EuLa2Te4 (I-42d)

The starting structure is that of CeLa2Te4 (Fdd2), with Ce replaced by Eu.

Method
VASP relaxed the atoms and the lattice in PBE+U, with PBE PAW potentials (Te, La, Eu), a 520 eV cutoff, Gaussian smearing of 0.05 eV, U = 6 eV on Eu f and 3×3×3 k-points along the computed cell's own vectors. The spins are collinear and spin–orbit coupling is left out, so no moment has an orbital part. An atom's moment is the part within a sphere round it, so the atoms' moments needn't add up to the cell's. In a test, a search of spin orders like the one below ended with antiparallel spins for three in four known antiferromagnets, and with parallel ones for seven in eight ferromagnets.

Computing times, on virtual CPUs of a shared Intel Xeon server
Method | k-points | Work | Runs | Total CPU time
PBE+U (VASP) | 3×3×3 | 1 cell of 14 atoms, relaxed | 5 | 13 h
A total includes any relaxation, mostly from another method's geometry, and further runs for band edges, spin states, other properties or references, whose cells and meshes can differ.

The PBE+U formation energy is against the pure elements, each relaxed by the same method. It includes the fitted corrections of Wang et al. (2021) that the Materials Project uses: −0.422 eV for each Te. In a test on known compounds, such values lay typically 0.05 eV per atom from measured enthalpies, and over 0.18 in one case of ten. It doesn't show whether the crystal is stable against other compounds.

Results
Net spin moment of the 14-atom cell: PBE+U gives 14.00 μB
Formation energy: PBE+U gives −1.884 eV/atom
Volume: PBE+U gives 33.16 Å³ per atom

In PBE+U the state given has parallel spins, and a gap at the computed k-points. Its spins started with sizes of 7 μB on Eu. The crystal was first relaxed from a start with parallel spins, and two other patterns of signs were then tried at that geometry. The first state is the one given. The nearest other had antiparallel spins that cancel, and lay within 1 meV per atom of Eu of it, above or below. So small a difference leaves the true order open. The relaxation kept the symmetry of the atoms and their starting spins. Any distortions of under 0.02 Å were then averaged out. The crystal started in the space group Fdd2 and ended in I-42d.

Structure
The crystal is tetragonal (I-42d). Its 14-atom cell in fractional coordinates:
a, b, c = 8.449, 8.449, 9.758 Å; α, β, γ = 54.73°, 54.73°, 70.55°
Te 0.1304 0.4772 0.1198
Te 0.4772 0.1304 0.2726
Te 0.62 0.2732 0.477
Te 0.2732 0.62 0.6298
Te 0.9774 0.1302 0.7728
Te 0.1302 0.9774 0.1196
Te 0.6202 0.773 0.9768
Te 0.773 0.6202 0.63
La 0.2471 0.5032 0.3748
La 0.5032 0.2471 0.8748
La 0.8752 0.3752 0.0029
La 0.3752 0.8752 0.7468
Eu 0.0002 0.0002 0.4998
Eu 0.7502 0.7502 0.2498

Spin moments in μB, in the same order of atoms:
PBE+U: −0.01 −0.01 −0.01 −0.01 −0.01 −0.01 −0.01 −0.01 0.00 0.00 0.00 0.00 6.74 6.74